Relaxed structures: La6As2P3S

In La6As2P3S, one P atom in 9 (site 2 of 2) was replaced by C or Se. All runs used one cell of 36 atoms, in which the atoms and the lattice relaxed.

La6As2P3S (P-1), relaxed in r2SCAN:
{"group": "P-1", "cell": {"a": 4.302, "b": 8.61, "c": 9.621, "alpha": 103.05, "beta": 102.92, "gamma": 90.01}, "sites": [["As", "2i", 0.3348, 0.1694, 0.6697], ["La", "2i", 0.1656, 0.0862, 0.3312], ["La", "2i", 0.1677, 0.5798, 0.3354], ["La", "2i", 0.4984, 0.754, 0.9968], ["P", "1a", 0, 0, 0], ["P", "2i", 0.3342, 0.6654, 0.6683], ["S", "1c", 0, 0.5, 0]]}

La6As2P3S (P-1), relaxed in PBEsol:
{"group": "P-1", "cell": {"a": 4.241, "b": 8.485, "c": 9.484, "alpha": 76.94, "beta": 77.09, "gamma": 89.99}, "sites": [["As", "2i", 0.3347, 0.1691, 0.3307], ["La", "2i", 0.1654, 0.0865, 0.6692], ["La", "2i", 0.1672, 0.5792, 0.6656], ["La", "2i", 0.4982, 0.7526, 0.0035], ["P", "1a", 0, 0, 0], ["P", "2i", 0.3338, 0.6655, 0.3323], ["S", "1c", 0, 0.5, 0]]}

La6As2P3S (P-1), relaxed in HSE06:
{"group": "P-1", "cell": {"a": 4.285, "b": 8.577, "c": 9.584, "alpha": 103.06, "beta": 102.92, "gamma": 90.02}, "sites": [["As", "2i", 0.3347, 0.1693, 0.6696], ["La", "2i", 0.1656, 0.0864, 0.3311], ["La", "2i", 0.1677, 0.5797, 0.3355], ["La", "2i", 0.4983, 0.7542, 0.9967], ["P", "1a", 0, 0, 0], ["P", "2i", 0.3341, 0.6654, 0.6682], ["S", "1c", 0, 0.5, 0]]}

C substituting for P (site 2 of 2) in La6As2P3S (P-1), 1 in 9, relaxed in r2SCAN:
36
Lattice="1.9858 4.2833 -8.3415 -9.3428 -2.1414 0.0048 -1.9869 8.5699 8.3429" pbc="T T T"
La -7.829 4.265 -6.27
P -4.927 4.274 -5.537
La -1.993 4.139 -4.702
S -8.32 2.143 -4.158
S 0.991 8.562 -4.164
La -5.24 2.138 -3.467
La -5.368 6.422 -3.496
C -2.307 2.136 -2.867
P -2.432 6.414 -2.773
La 0.251 2.145 -2.124
La 0.45 10.714 -2.054
La 0.466 6.413 -2.049
As -5.955 0.01 -1.43
As -5.91 4.276 -1.404
As -5.926 8.572 -1.412
La -2.92 0.094 -0.806
La -2.903 4.19 -0.778
La -2.928 8.571 -0.703
P -0.016 -0.001 -0.006
P -0.012 4.282 0.008
P -9.337 6.429 0.005
La -6.421 2.121 0.725
La -6.398 6.432 0.734
La -6.421 10.732 0.704
As -3.43 2.109 1.439
As -3.421 6.427 1.418
As -3.417 10.745 1.381
La -9.822 4.285 2.055
La -9.806 8.589 2.057
P -6.911 4.283 2.796
P -6.911 8.586 2.796
La -3.969 4.281 3.499
La -3.985 8.721 3.624
S -0.998 8.572 4.164
La -7.372 6.442 4.84
P -4.424 6.438 5.55

C substituting for P (site 2 of 2) in La6As2P3S (P-1), 1 in 9, relaxed in PBEsol:
36
Lattice="1.9571 4.2205 -8.2192 -9.2084 -2.1101 0.0046 -1.9583 8.4452 8.221" pbc="T T T"
La -7.712 4.203 -6.164
P -4.846 4.212 -5.457
La -1.954 4.091 -4.636
S -8.192 2.11 -4.093
S 0.977 8.437 -4.103
La -5.172 2.108 -3.422
La -5.3 6.328 -3.449
C -2.29 2.102 -2.802
P -2.404 6.319 -2.73
La 0.271 2.113 -2.093
La 0.459 6.32 -2.029
La 0.442 10.559 -2.038
As -5.879 0.008 -1.408
As -5.824 4.214 -1.378
As -5.837 8.448 -1.389
La -2.875 0.101 -0.807
La -2.857 4.121 -0.769
La -2.881 8.449 -0.7
P -0.017 0 -0.006
P -0.01 4.218 0.01
P -9.204 6.336 0.005
La -6.334 2.093 0.719
La -6.315 6.338 0.723
La -6.336 10.573 0.698
As -3.385 2.069 1.427
As -3.376 6.333 1.395
As -3.372 10.597 1.351
La -9.678 4.223 2.038
La -9.664 8.464 2.037
P -6.806 4.22 2.754
P -6.805 8.459 2.752
La -3.904 4.217 3.458
La -3.919 8.582 3.558
S -0.986 8.449 4.102
La -7.276 6.346 4.76
P -4.368 6.347 5.465

C substituting for P (site 2 of 2) in La6As2P3S (P-1), 1 in 9, relaxed in HSE06:
36
Lattice="1.9789 4.2671 -8.3104 -9.3086 -2.1338 0.0049 -1.9791 8.537 8.3119" pbc="T T T"
La -7.798 4.249 -6.249
P -4.907 4.257 -5.517
La -1.987 4.123 -4.684
S -8.293 2.134 -4.143
S 0.988 8.53 -4.149
La -5.214 2.129 -3.455
La -5.347 6.397 -3.484
C -2.304 2.124 -2.852
P -2.424 6.389 -2.763
La 0.246 2.137 -2.116
La 0.463 6.388 -2.041
La 0.448 10.673 -2.045
As -5.934 0.008 -1.424
As -5.888 4.259 -1.398
As -5.902 8.539 -1.406
La -2.908 0.096 -0.806
La -2.891 4.175 -0.775
La -2.915 8.539 -0.702
P -0.016 0 -0.006
P -0.011 4.265 0.008
P -9.302 6.404 0.006
La -6.397 2.113 0.723
La -6.375 6.407 0.732
La -6.397 10.69 0.704
As -3.418 2.099 1.435
As -3.408 6.403 1.414
As -3.404 10.704 1.376
La -9.783 4.268 2.046
La -9.768 8.556 2.049
P -6.884 4.266 2.786
P -6.883 8.552 2.785
La -3.955 4.265 3.487
La -3.97 8.688 3.61
S -0.994 8.539 4.148
La -7.342 6.417 4.821
P -4.408 6.413 5.529

Se substituting for P (site 2 of 2) in La6As2P3S (P-1), 1 in 9, relaxed in r2SCAN:
36
Lattice="1.9884 4.3018 -8.3767 -9.3787 -2.1521 -0.0016 -1.9887 8.6122 8.381" pbc="T T T"
P -4.937 4.299 -5.569
La -1.993 4.359 -4.903
S 0.979 4.297 -4.186
La -5.474 2.155 -3.543
La -5.4 6.459 -3.519
Se -2.458 2.151 -2.8
P -2.446 6.448 -2.806
La 0.457 6.464 -2.058
La 0.463 10.758 -2.059
La -8.848 -0.005 -2.032
As -5.922 0.005 -1.418
As -5.935 4.298 -1.424
As -5.942 8.609 -1.414
La -2.937 -0.054 -0.678
La -2.944 4.358 -0.682
La -2.933 8.609 -0.724
P -0.002 0.006 -0.006
P -0.003 4.299 -0.009
P -0.002 8.609 0.003
La -6.444 2.162 0.724
La -6.453 6.456 0.72
La -6.445 10.755 0.731
As -3.43 2.162 1.398
As -3.436 6.457 1.42
As -3.44 10.755 1.445
La -9.835 0.01 2.055
La -9.829 4.307 2.064
La -9.836 8.599 2.062
P -6.931 4.307 2.803
P -6.926 8.615 2.814
La -3.982 4.307 3.526
La -3.978 8.555 3.481
S -0.995 4.307 4.188
S -1.003 8.617 4.198
La -7.382 6.452 4.858
P -4.435 6.467 5.58

Se substituting for P (site 2 of 2) in La6As2P3S (P-1), 1 in 9, relaxed in PBEsol:
36
Lattice="1.9615 4.2412 -8.2553 -9.2459 -2.1222 -0.0004 -1.961 8.4901 8.2595" pbc="T T T"
P -4.861 4.238 -5.489
La -1.956 4.292 -4.822
S 0.965 4.237 -4.127
La -5.397 2.123 -3.494
La -5.33 6.367 -3.474
Se -2.432 2.121 -2.758
P -2.416 6.358 -2.764
La -8.731 -0.005 -2.018
La 0.451 6.373 -2.041
La 0.457 10.605 -2.04
As -5.836 0.003 -1.394
As -5.848 4.237 -1.4
As -5.854 8.486 -1.39
La -2.89 -0.049 -0.673
La -2.897 4.292 -0.679
La -2.887 8.486 -0.714
P -0.001 0.006 -0.005
P -0.002 4.238 -0.009
P 0 8.487 0.003
La -6.357 2.129 0.716
La -6.362 6.364 0.714
La -6.356 10.603 0.722
As -3.385 2.133 1.375
As -3.389 6.366 1.397
As -3.394 10.601 1.422
La -9.697 0.008 2.037
La -9.692 4.245 2.046
La -9.697 8.477 2.045
P -6.827 4.245 2.762
P -6.822 8.493 2.772
La -3.913 8.439 3.443
La -3.917 4.246 3.479
S -0.981 4.246 4.127
S -0.987 8.494 4.137
La -7.285 6.361 4.784
P -4.379 6.373 5.501

Se substituting for P (site 2 of 2) in La6As2P3S (P-1), 1 in 9, relaxed in HSE06:
36
Lattice="1.9809 4.2836 -8.3438 -9.3414 -2.1432 -0.0012 -1.9814 8.5779 8.3492" pbc="T T T"
P -4.916 4.281 -5.547
La -1.986 4.343 -4.883
S 0.976 4.279 -4.169
La -5.454 2.146 -3.531
La -5.378 6.433 -3.506
Se -2.449 2.142 -2.79
P -2.437 6.422 -2.794
La -8.812 -0.005 -2.021
La 0.453 6.439 -2.048
La 0.46 10.714 -2.049
As -5.898 0.004 -1.411
As -5.91 4.281 -1.417
As -5.917 8.573 -1.407
La -2.924 -0.055 -0.675
La -2.931 4.341 -0.68
La -2.92 8.574 -0.722
P -0.002 0.006 -0.005
P -0.003 4.282 -0.008
P -0.001 8.574 0.004
La -6.42 2.153 0.723
La -6.429 6.43 0.72
La -6.421 10.711 0.73
As -3.418 2.154 1.392
As -3.423 6.431 1.414
As -3.427 10.711 1.44
La -9.795 0.01 2.045
La -9.789 4.289 2.056
La -9.796 8.563 2.053
P -6.903 4.289 2.793
P -6.898 8.581 2.804
La -3.968 4.289 3.514
La -3.963 8.519 3.469
S -0.991 4.29 4.172
S -1 8.583 4.183
La -7.352 6.426 4.839
P -4.42 6.441 5.559
